Relaxed structures: ZrGe3Si2N8

One point defect at a time was put into ZrGe3Si2N8: N vacancy (next to 1 Si); N vacancy (next to 3 Ge and 1 Si); Si vacancy. The perfect cell has 28 atoms. Its lattice was held, and the atoms relaxed.

A neutral N vacancy (next to 1 Si) in ZrGe3Si2N8 (R-3m), 28-atom cell, spin-polarized, relaxed in PBEsol (GPAW):
27
Lattice="-2.9301 5.0751 0 2.9301 5.0751 0 -2.9301 1.6917 -9.4924" pbc="T T T"
Zr -5.73 6.692 -9.458
Si -2.92 5.069 -8.805
N -2.903 3.382 -8.264
N -1.45 5.898 -8.264
N -2.922 8.454 -8.254
N -4.343 5.891 -8.194
Ge -1.442 7.599 -7.182
Ge -4.356 7.624 -7.063
Ge -2.92 10.111 -7.063
N 0.053 6.736 -6.062
N -2.873 6.726 -5.994
N -1.402 9.275 -5.994
N -1.367 4.173 -5.931
Si -2.867 5.039 -5.399
Zr -2.668 8.307 -4.603
Si -0.024 6.78 -4.198
N -1.52 2.574 -3.549
N -2.993 5.112 -3.545
N -0.059 5.104 -3.549
Ge -1.567 4.288 -2.518
Ge -0.127 1.786 -2.266
Ge 1.32 4.292 -2.266
N -1.508 6.008 -1.325
N -0.097 8.452 -1.325
N -0.13 3.458 -1.158
N 1.423 5.945 -1.236
Si -0.047 6.794 -0.676

A neutral N vacancy (next to 3 Ge and 1 Si) in ZrGe3Si2N8 (R-3m), 28-atom cell, relaxed in PBEsol (GPAW):
27
Lattice="-2.9301 5.0751 0 2.9301 5.0751 0 -2.9301 1.6917 -9.4924" pbc="T T T"
Zr 0 6.767 -9.437
Si -2.93 5.075 -8.836
N -2.93 3.426 -8.228
N -4.359 5.9 -8.228
N -1.502 5.9 -8.228
Ge -4.343 7.643 -7.071
Ge -1.518 7.643 -7.071
Ge -2.93 10.09 -7.071
N 0 6.767 -6.062
N -1.491 4.244 -5.818
N -2.93 6.737 -5.818
N -1.439 9.319 -5.818
Si -2.93 5.075 -5.28
Zr 0 3.383 -4.659
Si 0 6.767 -4.291
N -2.93 5.075 -3.45
N -1.578 2.472 -3.407
N 0 5.206 -3.407
N -1.352 7.547 -3.407
Ge -1.496 4.247 -2.326
Ge -2.93 6.731 -2.326
Ge -1.434 9.322 -2.326
Si 0 6.767 -1.787
N 0 3.383 -1.291
N -1.458 5.925 -1.256
N 1.458 5.925 -1.256
N 0 8.451 -1.256

A neutral Si vacancy in ZrGe3Si2N8 (R-3m), 28-atom cell, spin-polarized, relaxed in PBEsol (GPAW):
27
Lattice="-2.9301 5.0751 0 2.9301 5.0751 0 -2.9301 1.6917 -9.4924" pbc="T T T"
Zr 0 6.767 -9.39
Si -2.93 5.075 -8.91
N -2.93 3.43 -8.225
N -4.354 5.897 -8.225
N -1.506 5.897 -8.225
N -2.93 8.458 -7.957
Ge -1.454 2.544 -7.087
Ge 0 5.063 -7.087
Ge -1.476 7.619 -7.087
N 0 6.767 -6.015
N -1.505 4.252 -5.938
N -2.93 6.721 -5.938
N -1.425 9.327 -5.938
Si -2.93 5.075 -5.368
Zr -2.93 8.458 -4.775
Si 0 6.767 -4.079
N -2.93 5.075 -3.596
N -1.487 2.525 -3.511
N 0 5.101 -3.511
N -1.443 7.6 -3.511
Ge -1.484 4.24 -2.413
Ge -2.93 6.745 -2.413
Ge -1.446 9.315 -2.413
N -1.607 5.839 -1.356
N 1.607 5.839 -1.356
N 0 8.622 -1.356
N 0 3.383 -1.297
